Crystal record: NaTlInNbTe4 (I222)

This crystal was modelled from CsTl2NbTe4 (I-42m) by replacing 50% of the Tl by In in an ordered pattern, then replacing Cs by Na.

Our DFT code relaxed the cell in r2SCAN, with our DFT code's soft PAW datasets, plane waves to 500 eV, Gaussian smearing of 0.02 eV. That geometry also served for the hybrid HSE06 (VASP). A copy was also relaxed with PBEsol (our DFT code) and the machine-learned potential PET-OMat-S.

Computing times, on virtual CPUs of a shared AMD EPYC server
Method | k-points | One run
r2SCAN (our DFT code) | 5×5×5 | 79 s on 1 CPU
PBEsol (our DFT code) | 5×5×5 | 47 s on 1 CPU
LAK (VASP) | 5×5×5 | not given
TASK (VASP) | 5×5×5 | not given
PBE0 (VASP) | 3×3×3 | not given
HSE06 (VASP) | 3×3×3 | not given
PET-OMat-S | n/a | under 1 s on 1 CPU
One run is the wall time to compute the 8-atom cell from scratch, at fixed geometry with those k-points, plus any analysis of its bands, orbitals and charges, which differs between methods.

Spin-orbit coupling is left out of the properties listed below, though the crystal holds Te and Tl.

Property | r2SCAN | HSE06 | PBEsol | PET-OMat-S
Band gap (eV) | 1.18 | 1.54 | 0.79 | n/a
Formation energy (eV/atom) | −0.502 | n/a | −0.322 | −0.402
Volume per atom (Å³) | 34.78 | n/a | 32.28 | 35.22
Bulk modulus (GPa) | n/a | n/a | 21 | 16
Harmonic-mean hole mass (m_e) | 0.49 | n/a | 0.41 | n/a
Shear modulus (GPa) | n/a | n/a | 5 | 4

In r2SCAN the valence edge is mainly Te p and In s; the conduction edge is mainly Nb d. PBE0 typically makes a semiconductor's gap 0.5 eV too wide. The hybrid PBE0 in the program VASP disagrees on the band gap, giving 2.20 eV.

At 0 K, r2SCAN finds a vibration that is very soft or unstable, though PBEsol finds no imaginary vibration at the zone centre.

The crystal is orthorhombic (I222). Its primitive cell in POSCAR format:
NaTlInNbTe4
1.0
-4.1494 4.2966 3.9016
4.1494 -4.2966 3.9016
4.1494 4.2966 -3.9016
Nb Te Na In Tl
1 4 1 1 1
Direct
0.5 0.5 0
0.4855 0.5067 0.3652
0.5145 0.8797 0.0212
0.1415 0.1203 0.6348
0.8585 0.4933 0.9788
0 0 0
0.5 0 0.5
0 0.5 0.5